Relaxed structures: InAl2Sb2As

In InAl2Sb2As, one Sb atom in 8 (next to 4 Al) was replaced by Si, S or Sn. All runs used one cell of 24 atoms, in which the atoms and the lattice relaxed.

Si substituting for Sb (next to 4 Al) in InAl2Sb2As (P3m1), 1 in 8, relaxed in PBEsol (VASP):
{"group": "P3m1", "cell": {"a": 8.61, "c": 10.574}, "sites": [["Al", "1a", 0, 0, 0.3582], ["Al", "1c", "2/3", "1/3", 0.6741], ["Al", "3d", 0.1552, 0.3103, 0.6696], ["Al", "3d", 0.5007, 0.0013, 0.3392], ["As", "1c", "2/3", "1/3", 0.9066], ["As", "3d", 0.1661, 0.3321, 0.9018], ["In", "1b", "1/3", "2/3", 0.984], ["In", "3d", 0.3312, 0.1656, 0.9894], ["Sb", "1b", "1/3", "2/3", 0.2511], ["Sb", "3d", 0.0042, 0.5021, 0.5905], ["Sb", "3d", 0.328, 0.164, 0.2553], ["Si", "1a", 0, 0, 0.5891]]}

S substituting for Sb (next to 4 Al) in InAl2Sb2As (P3m1), 1 in 8, spin-polarized, relaxed in PBEsol (VASP):
{"group": "P3m1", "cell": {"a": 8.665, "c": 10.444}, "sites": [["Al", "1a", 0, 0, 0.3582], ["Al", "1c", "2/3", "1/3", 0.6795], ["Al", "3d", 0.0025, 0.5012, 0.3367], ["Al", "3d", 0.1598, 0.3195, 0.667], ["As", "1c", "2/3", "1/3", 0.9153], ["As", "3d", 0.1635, 0.327, 0.9006], ["In", "1b", "1/3", "2/3", 0.9714], ["In", "3d", 0.3296, 0.1648, 0.9905], ["S", "1a", 0, 0, 0.5903], ["Sb", "1b", "1/3", "2/3", 0.2457], ["Sb", "3d", 0.328, 0.164, 0.2611], ["Sb", "3d", 0.5002, 0.0004, 0.5906]]}

Sn substituting for Sb (next to 4 Al) in InAl2Sb2As (P3m1), 1 in 8, relaxed in PBEsol (VASP):
{"group": "P3m1", "cell": {"a": 8.661, "c": 10.685}, "sites": [["Al", "1a", 0, 0, 0.3386], ["Al", "1c", "2/3", "1/3", 0.6737], ["Al", "3d", 0.1649, 0.3298, 0.6775], ["Al", "3d", 0.5006, 0.0011, 0.3385], ["As", "1c", "2/3", "1/3", 0.9028], ["As", "3d", 0.1676, 0.3351, 0.9066], ["In", "1b", "1/3", "2/3", 0.9925], ["In", "3d", 0.3346, 0.1673, 0.9877], ["Sb", "1b", "1/3", "2/3", 0.2558], ["Sb", "3d", 0.0012, 0.5006, 0.5889], ["Sb", "3d", 0.3335, 0.1668, 0.2513], ["Sn", "1a", 0, 0, 0.5847]]}
